Crystal record: LaLuCu2O2Se2 (P4mm)

The starting structure is a calculated one from the Open Quantum Materials Database.

We optimised the atoms and lattice with plane-wave r2SCAN in our DFT code, keeping the symmetry. We then ran the hybrid HSE06 (our DFT code) and PBEsol+U (VASP; U = 4 eV on Cu d) on the result. For comparison we relaxed it with PBEsol (our DFT code).

Computing times, on virtual CPUs of a shared AMD EPYC server
Method | k-points | One run
r2SCAN (our DFT code) | 6×6×3 | 38 s on 1 CPU
PBEsol (our DFT code) | 6×6×3 | 28 s on 1 CPU
PBEsol+U (VASP) | 6×6×3 | not given
r2SCAN+D4 (our DFT code) | 6×6×3 | 21 s on 1 CPU
TASK (VASP) | 6×6×3 | not given
HSE06 (our DFT code) | 4×4×2 | 60 s on 1 CPU
r2SCANh (VASP) | 4×4×2 | not given
One run is the wall time to compute the 8-atom cell from scratch, at fixed geometry with those k-points, plus any analysis of its bands, orbitals and charges, which differs between methods.

Property | Method and value
Band gap (eV) | r2SCAN gives 1.48, HSE06 gives 2.13, PBEsol gives 1.06, PBEsol+U gives 1.22
Formation energy (eV/atom) | r2SCAN gives −2.152, PBEsol gives −1.978
Volume per atom (Å³) | r2SCAN gives 16.96, PBEsol gives 16.37
Mean static permittivity | r2SCAN gives 21.0
Bulk modulus (GPa) | PBEsol gives 90
Harmonic-mean electron mass (m_e) | r2SCAN gives 0.262, PBEsol gives 0.226, PBEsol+U gives 0.213
Harmonic-mean hole mass (m_e) | r2SCAN gives 0.62, PBEsol gives 0.49, PBEsol+U gives 0.46
Long-wavelength refractive index | r2SCAN gives 2.70
Shear modulus (GPa) | PBEsol gives 32

In r2SCAN the gap is direct; the valence edge is mainly Se p and Cu d.

At 0 K, r2SCAN finds no imaginary vibration at the zone centre, though the machine-learned potential MACE-MPA-0 finds it unstable against strain.

The crystal is tetragonal (P4mm). Its primitive cell in POSCAR format:
LaLuCu2O2Se2
1.0
0 0 3.9326
-3.9326 0 0
0 -8.7737 0
O Cu Se La Lu
2 2 2 1 1
Direct
0.5 0 0.1512
0 0.5 0.1512
0.5 0 0.6315
0 0.5 0.6315
0 0 0.4586
0.5 0.5 0.8103
0 0 0.0004
0.5 0.5 0.2654

La has 4 O at 2.37 Å; Lu has 4 O at 2.21 Å.